Monoclinic Mg2Cd2P2BrCl from first principles

This crystal was built from MgCdPCl (I212121; itself made from MgCdTe2 by substitution) by replacing 50% of the Cl by Br in an ordered pattern.

Structure relaxed by PBE in the program VASP. Also run on that structure: the hybrid HSE06@PBE (GPAW) and GLLB-SC (GPAW). Relaxed separately: the machine-learned potential PET-OMAD-S.

Computing times, on virtual CPUs of a shared server
Method | k-points | One run
PBE (VASP) | 4×4×4 | not given
GLLB-SC (GPAW) | 4×4×4 | 2.6 min on 2 CPUs
HSE06@PBE (GPAW) | 2×2×3 | 96 s on 2 CPUs
PET-OMAD-S | n/a | under 1 s on 1 CPU
One run is the wall time to compute the 8-atom cell from scratch, at fixed geometry with those k-points, plus any analysis of its bands, orbitals and charges, which differs between methods.

The HSE06@PBE k-mesh misses a band edge, which was reached by a step of 0.23 eV along the PBE bands. The formation energy's elemental references include the Br2 molecule and orthorhombic P. In PBE, the valence edge lies off the points of symmetry and was only roughly located, which at times puts the hole mass 10% or more off.

Property | Method and value
Band gap (eV) | PBE gives 1.71, HSE06@PBE gives 2.39, GLLB-SC gives 3.27
Formation energy (eV/atom) | PBE gives −0.728, PET-OMAD-S gives −0.680
Volume per atom (Å³) | PBE gives 28.87, PET-OMAD-S gives 27.24
Bulk modulus (GPa) | PET-OMAD-S gives 26
Harmonic-mean hole mass (m_e) | PBE gives 0.86, GLLB-SC gives 1.20

In PBE the gap is indirect; the valence edge is mainly P p. In GPAW, PBE gives a harmonic-mean hole mass of 1.09 m_e.

At 0 K, PET-OMAD-S finds no imaginary vibration in a supercell of 64 atoms.

The crystal is monoclinic, C2 (No. 5), with a = 13.476 Å, b = 6.306 Å, c = 6.030 Å, β = 115.7°. Its sites are Mg 4c (0.3742, 0.755, 0.115); P 4c (0.2505, 0.001, 0.209); Br 2b (0, 0.026, 1/2); Cl 2a (0, 0.455, 0); Cd 4c (0.3100, 0.254, 0.557). Mg has 1 Br at 2.63, 1 Cl at 2.44 and 2 P at 2.52 Å.